Relaxed structures: MgLiCuSiSTe3

In MgLiCuSiSTe3, every Si atom was replaced by Ge or Sn. Each began in the structure of MgLiCuSiSTe3, and the atoms and the lattice relaxed within its symmetry.

MgLiCuSiSTe3 (P1), relaxed in HSE06 (VASP):
8
Lattice="4.1843 -4.2737 0.0533 4.1906 4.2797 -0.0452 -4.0678 -0.0688 5.8441" pbc="T T T"
Li 4.16 -2.431 0.054
Te 4.491 0.045 1.185
S -0.138 -0.091 1.425
Si -1.872 -0.017 2.712
Mg 2.04 -0.028 2.663
Te 2.178 2.293 4.218
Te 2.238 -2.296 4.291
Cu 0.113 2.281 5.806

MgLiCuSiSTe3 (P1), relaxed in LDA (SIESTA):
8
Lattice="4.1665 -4.2299 0.0593 4.1687 4.2319 -0.0561 -4.0518 -0.0797 5.6663" pbc="T T T"
Li 4.132 -2.417 0.049
Cu 4.155 2.337 -0.023
Te 4.468 0.045 1.09
S -0.124 -0.1 1.333
Mg 2.038 -0.045 2.549
Si -1.858 -0.022 2.639
Te 2.152 2.237 4.133
Te 2.224 -2.253 4.222

MgLiCuGeSTe3 (P1), relaxed in PBEsol (GPAW):
8
Lattice="4.2171 -4.2928 0.0511 4.2359 4.3109 -0.0639 -4.1204 -0.0869 5.793" pbc="T T T"
Li 4.184 -2.459 0.065
Te 4.499 0.073 1.072
S -0.063 -0.134 1.347
Mg 2.078 -0.027 2.589
Ge -1.899 -0.014 2.719
Te 2.152 2.24 4.233
Te 2.235 -2.225 4.325
Cu 0.091 2.277 5.736

MgLiCuGeSTe3 (P1), relaxed in r2SCAN (VASP):
8
Lattice="4.2248 -4.3003 0.0417 4.2434 4.3181 -0.0571 -4.1294 -0.0749 5.8841" pbc="T T T"
Li 4.214 -2.451 0.057
Te 4.482 0.078 1.131
S -0.079 -0.118 1.376
Mg 2.054 -0.028 2.643
Ge -1.909 -0.019 2.752
Te 2.172 2.242 4.282
Te 2.254 -2.238 4.358
Cu 0.107 2.308 5.826

MgLiCuGeSTe3 (P1), relaxed in LDA (SIESTA):
8
Lattice="4.1987 -4.2609 0.0518 4.2073 4.2689 -0.0618 -4.0955 -0.0813 5.7277" pbc="T T T"
Li 4.155 -2.458 0.047
Cu 4.175 2.351 -0.035
Te 4.473 0.044 1.041
S -0.046 -0.116 1.306
Mg 2.076 -0.028 2.554
Ge -1.876 -0.008 2.691
Te 2.143 2.203 4.211
Te 2.207 -2.189 4.303

MgLiCuSnSTe3 (P1), relaxed in PBEsol (GPAW):
8
Lattice="4.2687 -4.338 0.031 4.2972 4.3652 -0.073 -4.1954 -0.0825 5.9924" pbc="T T T"
Li 4.279 -2.47 0.035
Te 4.423 0.094 1.066
S 0.018 -0.132 1.325
Mg 2.082 -0.028 2.664
Sn -1.953 -0.021 2.826
Te 2.165 2.15 4.42
Te 2.267 -2.135 4.495
Cu 0.097 2.32 5.917

MgLiCuSnSTe3 (P1), relaxed in r2SCAN (VASP):
8
Lattice="4.2887 -4.3562 0.0205 4.3106 4.3769 -0.0698 -4.2164 -0.0691 6.0775" pbc="T T T"
Li 4.325 -2.476 0.019
Te 4.412 0.09 1.117
S 0.006 -0.117 1.355
Mg 2.063 -0.025 2.711
Sn -1.972 -0.022 2.857
Te 2.29 -2.149 4.52
Te 2.182 2.158 4.465
Cu 0.107 2.349 6.005

MgLiCuSnSTe3 (P1), relaxed in LDA (SIESTA):
8
Lattice="4.2433 -4.3029 0.0299 4.264 4.3224 -0.0727 -4.1674 -0.0779 5.9224" pbc="T T T"
Li 4.241 -2.459 0.026
Te 4.393 0.067 1.028
S 0.037 -0.115 1.278
Mg 2.081 -0.031 2.627
Sn -1.927 -0.017 2.795
Te 2.152 2.113 4.391
Te 2.225 -2.102 4.47
Cu 0.082 2.313 5.862
